Relaxed structures from a DFT study of Ta on Sr's site in SrTiO3 (Pm-3m)

They can include metastable forms and reference structures, such as a clean host or a free molecule. Learned potentials proposed many of the starting structures, and made any amorphous part.

A periodic cell (O36Sr11TaTi12, charge +3), relaxed in r2SCAN:
60
Lattice="3.9067 7.8133 3.9067 3.9067 3.9067 -7.8133 -3.9067 7.8133 -3.9067" pbc="T T T"
Ti 1.884 9.826 -9.806
Ti 1.889 13.633 -9.787
O 1.839 11.727 -9.71
Sr -0.023 11.702 -7.853
Sr 3.857 7.779 -7.828
O 2.007 9.741 -7.797
Sr 3.855 11.715 -7.841
O 1.961 13.709 -7.797
Sr 3.859 15.668 -7.829
O 2.472 3.908 -6.233
O -1.603 7.818 -5.896
O 1.786 7.766 -5.882
Ti 5.748 9.628 -5.941
Ti 1.888 9.771 -5.919
O 0.005 9.937 -5.919
O 2.106 11.723 -5.877
O -0.006 13.51 -5.891
Ti 1.861 13.651 -5.909
Ti 5.737 13.808 -5.947
O 1.783 15.682 -5.892
Ti 1.924 5.902 -5.842
O 3.965 6.116 -5.846
O 3.921 9.554 -5.842
Ti -1.947 9.704 -5.778
O 3.909 13.876 -5.846
O 3.957 17.355 -5.797
O 5.589 11.72 -5.628
Ta 6.946 11.721 -4.268
O 1.967 5.708 -3.957
Sr -0.013 11.685 -3.958
O 1.863 2.044 -3.902
O -1.841 5.841 -3.876
Sr -0.02 7.82 -3.863
Sr 3.85 7.8 -3.889
O -1.798 9.782 -3.873
O 1.918 9.78 -3.915
O 5.983 9.905 -3.939
Sr 3.648 11.742 -3.872
O 5.955 13.531 -3.941
O 1.847 13.695 -3.865
Sr 3.88 15.637 -3.914
Ti 1.89 5.825 -1.968
O 2.125 7.806 -2.013
Ti 1.885 9.755 -1.993
O 3.959 10.023 -2.014
O 3.958 13.44 -1.996
O -1.712 3.869 -1.939
O 1.737 3.862 -1.877
O 0.047 6.018 -1.918
O 0.046 9.615 -1.861
Ti 5.806 9.734 -1.904
O -1.688 11.759 -1.949
O 1.733 11.77 -1.925
Ti 1.943 13.742 -1.916
O 0.004 14.24 -1.635
O 2.047 5.941 0.039
Sr 3.904 7.798 -0.039
O 2.084 9.688 0.047
Sr 3.85 11.758 -0.016
O 3.919 9.202 2.293

A periodic cell (O36Sr11TaTi12, charge +3), relaxed in r2SCAN:
60
Lattice="3.9067 7.8133 3.9067 3.9067 3.9067 -7.8133 -3.9067 7.8133 -3.9067" pbc="T T T"
O 0.059 10.113 -9.664
O 1.754 13.518 -7.876
Sr 0.08 7.798 -7.822
O 2.116 9.871 -7.79
Sr 0.04 11.683 -7.724
O 3.887 5.227 -6.428
O 2.078 15.718 -6.124
O 3.872 13.617 -6.031
Ti 1.881 5.763 -5.889
O 2.188 7.771 -5.937
O -0.038 9.534 -5.934
Ti 2.018 13.649 -5.89
Ti 2.061 9.695 -5.788
Ti -1.926 9.818 -5.752
O 1.886 11.739 -5.757
O 5.731 15.654 -5.79
O -0.05 6.086 -5.718
O 5.697 7.802 -5.677
O 3.961 9.852 -5.622
O -2.532 7.829 -5.226
Sr 0.079 11.703 -3.96
Sr -0.011 3.881 -3.857
O 2.165 5.928 -3.949
Sr 0.086 7.822 -3.886
Sr 3.914 7.787 -3.863
O 1.837 9.702 -3.902
O -1.801 10.045 -3.901
O 6.531 10.361 -3.913
Sr 3.947 11.711 -3.917
O 5.62 13.621 -3.942
O 2.068 13.94 -3.88
O 1.906 17.363 -3.917
Ta -3.521 7.448 -3.527
O -1.866 7.772 -2.284
O 3.95 9.683 -2.154
O -0.013 13.476 -2.214
O 2.069 3.882 -2.085
O 0.028 5.761 -2.112
Ti 2.042 5.863 -1.996
Ti -1.863 9.805 -1.95
O 2.072 11.773 -2.037
Ti 1.932 13.622 -1.989
O -0.034 2.153 -1.926
O 1.898 7.809 -1.88
Ti 2.032 9.735 -1.926
O -0.02 9.812 -1.851
Ti 5.879 9.759 -1.86
Ti -1.812 5.76 -1.841
O 3.917 5.953 -1.822
O 5.566 11.735 -1.776
O 2.061 9.882 -0.058
Sr 0.048 3.839 0.031
O 1.806 5.737 -0.004
Sr 0.056 7.818 0.014
Sr 3.924 7.808 0.028
Sr 0.047 11.669 -0.006
O 1.632 13.611 0.045
O 1.986 7.832 1.711
Ti 2.033 5.886 1.854
Ti 2.024 9.708 1.992

A periodic cell (O78Sr25TaTi26, charge +3), relaxed in r2SCAN:
130
Lattice="11.72 3.9067 0 0 11.72 -3.9067 3.9067 0 11.72" pbc="T T T"
Ta 0.347 11.36 -3.533
O 2.011 11.679 -2.314
O 9.897 11.825 -2.159
O 7.819 13.568 -2.2
O 3.866 9.658 -2.078
Ti 9.763 9.728 -1.966
Ti 5.886 9.77 -1.956
O 7.778 9.932 -1.884
O 5.719 11.736 -1.893
Ti 9.727 13.696 -1.896
O 11.737 14.047 -1.86
O 1.779 7.827 -1.819
Ti 2.038 9.669 -1.846
O 9.514 5.845 -0.054
O 5.68 1.928 0.004
O 2.09 2.248 -0.016
Sr 7.78 3.942 -0.013
Sr 3.938 3.96 -0.008
O 1.848 5.727 -0.003
O 5.897 5.936 0.009
Sr 3.928 7.776 0.03
Sr 7.782 7.812 -0.013
Sr 11.683 7.805 -0.011
O 5.723 9.699 0.007
O 2.052 9.922 -0.002
O 9.796 9.889 -0.02
Sr 7.798 11.707 0.027
Sr 11.663 11.684 0.041
Sr 3.922 11.752 0.031
O 9.666 13.589 -0.048
O 11.674 5.224 1.367
O 2.008 7.818 1.813
O 5.906 11.719 1.828
O 11.692 13.609 1.829
Ti 1.994 1.998 1.946
O 5.938 3.915 1.894
O 3.858 5.737 1.902
Ti 9.66 5.788 1.915
O 9.946 7.788 1.866
O 7.786 9.648 1.874
Ti 9.746 9.726 1.944
Ti 5.83 9.768 1.949
Ti 5.889 1.951 1.967
Ti 1.897 5.878 1.951
Ti 5.818 5.853 1.963
O 7.783 6.024 2.041
Ti 1.93 9.782 1.977
O 11.682 9.894 2.018
O 9.658 11.729 2.007
Ti 9.754 13.659 2.005
O 3.847 2.037 2.077
O 1.691 3.871 2.081
O 9.441 3.927 2.09
O 5.718 7.83 2.072
O 3.871 9.848 2.089
O 1.726 1.789 3.816
O 9.933 5.935 3.843
O 5.975 2.029 3.886
Sr 3.894 3.923 3.928
O 5.755 5.793 3.917
Sr 3.861 7.77 3.873
Sr 7.792 7.812 3.896
O 9.627 9.717 3.907
O 13.685 9.921 3.904
Sr 3.859 11.739 3.906
Sr 7.847 11.729 3.875
Sr 11.67 11.708 3.918
O 13.473 13.561 3.912
O 9.868 13.74 3.914
Sr 7.755 3.91 3.962
Sr 11.667 3.918 3.994
Sr 11.67 7.86 3.963
O 5.949 10.007 3.953
O 3.858 9.633 5.566
O 3.88 1.909 5.712
O 7.786 5.815 5.728
O 13.701 7.831 5.694
O 9.786 3.913 5.78
Ti 9.743 5.864 5.837
O 5.923 7.867 5.799
Ti 5.8 9.712 5.823
O 11.672 9.72 5.791
O 9.83 11.735 5.804
Ti 13.708 13.717 5.797
Ti 5.839 1.915 5.908
Ti 5.838 5.819 5.869
O 3.878 5.938 5.906
O 11.677 5.948 5.942
Ti 13.638 5.886 5.883
O 9.616 7.841 5.89
Ti 9.727 9.78 5.864
Ti 13.639 9.787 5.86
Ti 9.77 13.677 5.905
O 7.792 2.024 5.954
O 5.775 3.905 5.983
O 13.578 3.912 5.966
O 7.702 9.97 6.014
O 13.577 11.782 6.062
O 11.721 13.766 6.093
O 5.255 11.747 6.508
O 5.731 1.739 7.837
Sr 3.867 3.905 7.806
Sr 7.819 3.9 7.812
Sr 11.686 3.934 7.81
O 9.618 5.823 7.786
O 5.907 5.991 7.804
O 13.714 6.016 7.757
Sr 3.881 7.729 7.787
Sr 7.829 7.784 7.79
Sr 11.701 7.805 7.811
O 13.569 9.671 7.792
O 9.8 9.826 7.814
Sr 11.673 11.66 7.793
Sr 7.861 11.751 7.812
O 14.295 14.265 7.792
O 5.471 9.686 7.869
O 13.667 3.957 9.525
O 5.935 3.905 9.596
O 11.649 5.793 9.626
O 7.728 1.757 9.667
O 3.874 5.765 9.69
Ti 9.774 5.873 9.74
O 9.828 7.833 9.706
Ti 5.821 2.02 9.842
O 3.832 2.188 9.79
O 9.613 3.904 9.801
Ti 5.859 5.84 9.772
Ti 13.683 5.838 9.791
O 7.761 5.983 9.839
O 13.488 7.864 9.822

A periodic cell (O36Sr11TaTi12, charge +3), relaxed in r2SCAN:
60
Lattice="3.9067 7.8133 3.9067 3.9067 3.9067 -7.8133 -3.9067 7.8133 -3.9067" pbc="T T T"
Ti 1.878 9.908 -9.637
O -0.008 9.619 -9.54
O 1.984 11.749 -9.455
Ta 3.814 4.414 -7.832
O 1.872 6.068 -7.839
Sr 0.008 7.825 -7.805
Sr 3.904 7.91 -7.812
O 2.041 9.623 -7.823
Sr -0.021 11.757 -7.805
O 1.83 13.888 -7.839
Sr 3.901 15.66 -7.817
O 3.904 5.719 -6.22
O 1.902 11.742 -6.056
Ti -1.902 9.776 -5.932
O -0.013 9.781 -5.869
O 3.934 13.617 -5.949
Ti 1.888 13.718 -5.904
Ti 5.806 13.814 -5.887
Ti 1.89 5.977 -5.832
Ti 5.9 9.762 -5.803
Ti 2.01 9.877 -5.806
O 3.944 9.93 -5.807
O -0.003 5.847 -5.706
O 2.03 7.835 -5.708
O 1.934 15.615 -5.669
O 6.247 11.671 -5.319
O 2.099 5.688 -3.984
Sr -0.017 11.731 -3.971
O 1.843 2.203 -3.918
Sr 0.018 3.949 -3.901
Sr -0.011 7.891 -3.906
Sr 3.871 7.862 -3.865
O -2.064 9.393 -3.917
O 5.881 9.416 -3.925
O 1.939 10 -3.901
Sr 3.985 11.77 -3.907
O 2.061 13.47 -3.911
O 6.228 11.683 -2.505
O 2 15.631 -2.279
O -0.071 5.928 -2.216
O -0.024 13.534 -2.242
O 1.959 7.874 -2.131
Ti 1.848 13.725 -2.103
Ti -1.909 9.821 -1.951
O -0.019 9.83 -1.959
Ti 5.923 9.758 -2.014
O 3.943 9.896 -2.022
Ti 1.888 5.908 -1.927
O 3.888 5.879 -1.874
Ti 2.011 9.842 -1.933
O 1.891 3.92 -1.786
O 0.007 1.821 -1.637
O 1.948 11.8 -1.626
O 1.8 6.096 -0.04
Sr 3.884 7.829 -0.026
Sr -0.008 7.884 -0.007
O 2.055 9.561 0.033
O 0.998 14.596 -0.01
O 1.873 3.895 1.721
O 2 11.751 1.697

A periodic cell (O36Sr11TaTi12, charge +3), relaxed in HSE06:
60
Lattice="3.9067 7.8133 3.9067 3.9067 3.9067 -7.8133 -3.9067 7.8133 -3.9067" pbc="T T T"
O 0.057 10.115 -9.669
O 1.769 13.522 -7.887
Sr 0.076 7.795 -7.814
O 2.105 9.865 -7.797
Sr 0.053 11.674 -7.719
O 3.874 5.215 -6.425
O 2.073 15.745 -6.117
O 3.851 13.632 -6.03
Ti 1.868 5.73 -5.892
O 2.183 7.783 -5.93
O -0.071 9.543 -5.926
Ti 2.033 13.623 -5.893
Ti 2.09 9.663 -5.779
O 1.889 11.758 -5.76
O 5.734 15.664 -5.793
O -0.057 6.081 -5.723
O 5.713 7.797 -5.688
Ti -1.915 9.825 -5.723
O 3.96 9.85 -5.643
O -2.534 7.835 -5.215
Sr 0.091 11.698 -3.955
O 2.153 5.922 -3.949
Sr 0.085 7.819 -3.889
Sr 3.933 7.777 -3.866
O 1.847 9.71 -3.922
O -1.813 10.048 -3.903
O 6.543 10.375 -3.907
Sr 3.953 11.697 -3.924
O 5.616 13.624 -3.948
O 2.053 13.927 -3.871
O 1.897 17.385 -3.934
Sr -0.009 3.878 -3.847
Ta -3.52 7.448 -3.526
O -1.881 7.769 -2.284
O 3.943 9.688 -2.151
O -0.016 13.484 -2.211
O 2.059 3.88 -2.079
O 0.018 5.767 -2.091
Ti 2.057 5.857 -2.013
O 2.066 11.788 -2.037
Ti 1.936 13.607 -1.989
O -0.058 2.144 -1.927
O 1.902 7.813 -1.9
Ti 2.05 9.719 -1.918
Ti -1.844 9.807 -1.943
O -0.029 9.815 -1.861
Ti -1.807 5.755 -1.832
O 3.896 5.951 -1.835
Ti 5.887 9.746 -1.848
O 5.552 11.752 -1.784
O 2.05 9.878 -0.082
Sr 0.052 3.842 0.036
O 1.818 5.75 0.006
Sr 0.061 7.809 0.011
Sr 3.931 7.803 0.03
Sr 0.05 11.678 0
O 1.63 13.624 0.052
O 1.978 7.842 1.72
Ti 2.055 5.893 1.833
Ti 2.039 9.706 2.012

A periodic cell (O36Sr11TaTi12, charge +2, net moment 1 μB), relaxed in HSE06:
60
Lattice="3.9067 7.8133 3.9067 3.9067 3.9067 -7.8133 -3.9067 7.8133 -3.9067" pbc="T T T"
Ti 1.877 9.834 -9.821
Ti 1.867 13.628 -9.805
O 1.843 11.719 -9.698
Sr -0.03 11.715 -7.866
Sr 3.846 11.722 -7.852
Sr 3.857 15.674 -7.855
Sr 3.843 7.767 -7.824
O 2 9.733 -7.8
O 1.962 13.706 -7.784
O 2.47 3.904 -6.245
Ti 5.732 13.814 -5.95
O -1.598 7.749 -5.921
O 1.777 7.755 -5.896
O 3.917 9.541 -5.858
Ti 5.724 9.619 -5.939
Ti 1.859 9.79 -5.938
O 0.037 9.947 -5.928
O 2.11 11.729 -5.892
O 0.007 13.541 -5.898
Ti 1.845 13.649 -5.916
O 3.92 13.889 -5.861
O 1.792 15.685 -5.894
Ti 1.908 5.91 -5.837
O 3.959 6.113 -5.828
Ti -1.964 9.709 -5.784
O 3.985 17.347 -5.84
O 5.557 11.718 -5.628
Ta 6.904 11.711 -4.281
O 1.912 2.063 -3.965
O 1.957 5.719 -3.964
O 5.948 9.903 -3.953
Sr -0.015 11.689 -3.955
O -1.81 5.829 -3.873
Sr -0.039 7.847 -3.872
Sr 3.827 7.795 -3.877
O 1.915 9.775 -3.918
Sr 3.625 11.738 -3.863
O 5.929 13.53 -3.936
O 1.854 13.673 -3.886
Sr 3.863 15.651 -3.937
O -1.806 9.803 -3.815
Ti 1.869 5.804 -1.957
O 2.126 7.832 -2.006
Ti 1.865 9.753 -2.002
O 3.965 10.015 -2.017
O 3.967 13.413 -1.994
O -1.691 3.858 -1.935
O 1.76 3.945 -1.855
O 0.051 6.042 -1.913
Ti 5.789 9.728 -1.91
O 1.742 11.742 -1.928
O -1.703 11.768 -1.943
Ti 1.958 13.771 -1.913
O 0.051 9.617 -1.846
O -0.007 14.23 -1.616
Sr 3.9 7.789 -0.042
Sr 3.855 11.744 -0.021
O 2.052 5.959 0.054
O 2.095 9.69 0.058
O 3.889 9.162 2.319

A periodic cell (O36Sr11TaTi12, charge +3), relaxed in DD-RSH-CAM:
60
Lattice="3.9067 7.8133 3.9067 3.9067 3.9067 -7.8133 -3.9067 7.8133 -3.9067" pbc="T T T"
O 0.058 10.115 -9.668
O 1.786 13.531 -7.887
Sr 0.07 7.79 -7.814
O 2.099 9.856 -7.795
Sr 0.049 11.68 -7.722
O 3.877 5.209 -6.417
O 2.072 15.744 -6.098
O 3.853 13.634 -6.017
Ti 1.863 5.732 -5.895
O 2.166 7.785 -5.927
O -0.073 9.554 -5.916
Ti 2.029 13.625 -5.893
Ti 2.085 9.672 -5.782
O 1.897 11.756 -5.771
O 5.744 15.662 -5.791
O -0.06 6.064 -5.733
O 5.722 7.796 -5.696
Ti -1.924 9.837 -5.722
O 3.962 9.845 -5.66
O -2.519 7.833 -5.208
O 2.136 5.916 -3.95
Sr 0.088 11.702 -3.961
Sr 0.085 7.814 -3.898
Sr 3.927 7.779 -3.866
O 1.865 9.712 -3.921
O -1.818 10.047 -3.899
O 6.549 10.364 -3.904
Sr 3.945 11.698 -3.93
O 5.622 13.625 -3.945
O 2.046 13.91 -3.871
O 1.898 17.401 -3.929
Sr -0.007 3.872 -3.848
Ta -3.512 7.441 -3.517
O -1.88 7.767 -2.28
O -0.015 13.496 -2.21
O 2.052 3.888 -2.066
O 0.018 5.77 -2.081
O 3.944 9.692 -2.137
Ti 2.051 5.861 -2.015
Ti -1.834 9.812 -1.951
O 2.053 11.778 -2.028
Ti 1.925 13.596 -1.993
O -0.054 2.144 -1.922
O 3.903 5.943 -1.859
O 1.911 7.812 -1.91
Ti 2.046 9.716 -1.921
O -0.022 9.803 -1.877
Ti -1.809 5.755 -1.832
Ti 5.878 9.756 -1.842
O 5.556 11.748 -1.792
O 2.047 9.864 -0.079
Sr 0.052 3.851 0.041
O 1.839 5.771 0
Sr 0.067 7.816 0.017
Sr 3.932 7.807 0.018
Sr 0.045 11.67 0.005
O 1.627 13.619 0.055
O 1.981 7.841 1.729
Ti 2.054 5.9 1.825
Ti 2.035 9.709 2.008

A periodic cell (O36Sr11TaTi12, charge +2, net moment 1 μB), relaxed in DD-RSH-CAM:
60
Lattice="3.9067 7.8133 3.9067 3.9067 3.9067 -7.8133 -3.9067 7.8133 -3.9067" pbc="T T T"
Ti 1.88 9.83 -9.814
Ti 1.875 13.626 -9.806
O 1.873 11.717 -9.689
Sr -0.031 11.709 -7.867
Sr 3.839 11.722 -7.857
Sr 3.856 15.672 -7.853
Sr 3.849 7.754 -7.826
O 2.014 9.733 -7.811
O 1.963 13.699 -7.77
O 2.439 3.901 -6.271
O -1.614 7.779 -5.913
O 1.802 7.752 -5.895
O 3.925 9.538 -5.865
Ti 5.72 9.614 -5.936
Ti 1.873 9.793 -5.934
O 0.076 9.934 -5.925
O 2.11 11.73 -5.873
O 0.007 13.543 -5.891
Ti 1.856 13.656 -5.919
Ti 5.729 13.808 -5.946
O 1.8 15.683 -5.897
O 3.99 17.363 -5.852
Ti 1.923 5.914 -5.841
O 3.951 6.087 -5.814
Ti -1.967 9.714 -5.796
O 3.92 13.883 -5.85
O 5.551 11.71 -5.624
Ta 6.89 11.713 -4.296
O 1.959 5.719 -3.96
O 5.958 9.899 -3.968
Sr -0.016 11.677 -3.953
O -1.811 5.844 -3.878
Sr -0.033 7.844 -3.869
Sr 3.83 7.792 -3.877
O 1.923 9.777 -3.903
Sr 3.621 11.75 -3.854
O 5.924 13.533 -3.935
O 1.849 13.685 -3.863
Sr 3.856 15.666 -3.929
O -1.823 9.803 -3.788
Ti 1.877 5.813 -1.958
O 2.113 7.825 -2.001
Ti 1.874 9.75 -1.996
O 3.955 10 -2.028
O 3.962 13.446 -1.988
O -1.705 3.853 -1.94
O 1.771 3.918 -1.866
O 0.062 6.013 -1.921
Ti 5.791 9.73 -1.923
O -1.717 11.765 -1.93
O 1.753 11.757 -1.922
Ti 1.959 13.769 -1.909
O 0.057 9.632 -1.847
O -0.003 14.239 -1.621
O 5.821 9.894 -0.102
Sr 3.894 7.789 -0.044
Sr 3.841 11.758 -0.039
O 2.044 5.938 0.05
O 2.08 9.695 0.064
O 3.839 9.16 2.315

A periodic cell (O36Sr11TaTi12, charge +3), relaxed in DD-RSH-CAM:
60
Lattice="3.9067 7.8133 3.9067 3.9067 3.9067 -7.8133 -3.9067 7.8133 -3.9067" pbc="T T T"
Ti 1.902 13.595 -9.816
Ti 1.841 9.779 -9.701
O 1.919 11.753 -9.558
O 0.024 9.611 -9.493
O 1.826 6.144 -7.788
O 2.08 9.669 -7.802
Sr -0.031 11.681 -7.844
O 1.902 13.762 -7.777
Sr 3.877 15.549 -7.839
Ti 2.006 5.92 -5.972
O -1.676 7.821 -5.991
Ti 1.855 13.58 -5.953
O 3.962 6.083 -5.901
Ti 1.947 9.737 -5.871
O 0.006 9.877 -5.941
O 2.038 11.708 -5.937
O 3.949 13.695 -5.917
Ti 5.757 13.669 -5.87
Ti -1.875 9.647 -5.798
O -0.008 13.547 -5.815
O 1.87 15.646 -5.814
O 1.866 7.82 -5.718
O 3.904 9.656 -5.74
O 5.796 11.676 -5.507
Ta 7.433 11.33 -4.28
O 2.043 5.649 -3.952
Sr -0.007 7.788 -3.915
Sr 3.869 7.755 -3.912
O -1.714 9.711 -3.864
O 6.207 9.71 -3.948
O 1.879 9.882 -3.876
Sr -0.013 11.671 -3.941
Sr 3.844 11.692 -3.925
O 1.973 13.589 -3.867
Sr 3.882 15.599 -3.914
O 6.426 11.754 -2.593
O -0.035 5.951 -2.169
Ti 1.847 5.752 -2.072
O 2.056 7.818 -2.059
O 4.007 9.943 -2.089
Ti 1.988 13.656 -2.052
Ti 1.9 9.702 -1.997
O -1.794 11.746 -2.031
O -0.062 14.023 -2.022
O 1.75 3.853 -1.868
Ti 5.845 9.653 -1.913
O 0.078 9.694 -1.799
O 1.834 11.814 -1.753
O 3.92 13.503 -1.841
Sr -0.026 3.849 -0.057
Sr -0.036 7.789 -0.062
Sr 3.871 7.751 -0.095
O 1.816 5.934 -0.015
O 5.713 9.883 -0.003
Sr 3.873 11.668 -0.039
O 1.295 14.215 0.019
O 2.16 9.604 0.105
Ti 1.851 5.724 1.819
O 2.09 11.731 1.79
O 3.938 9.11 2.535
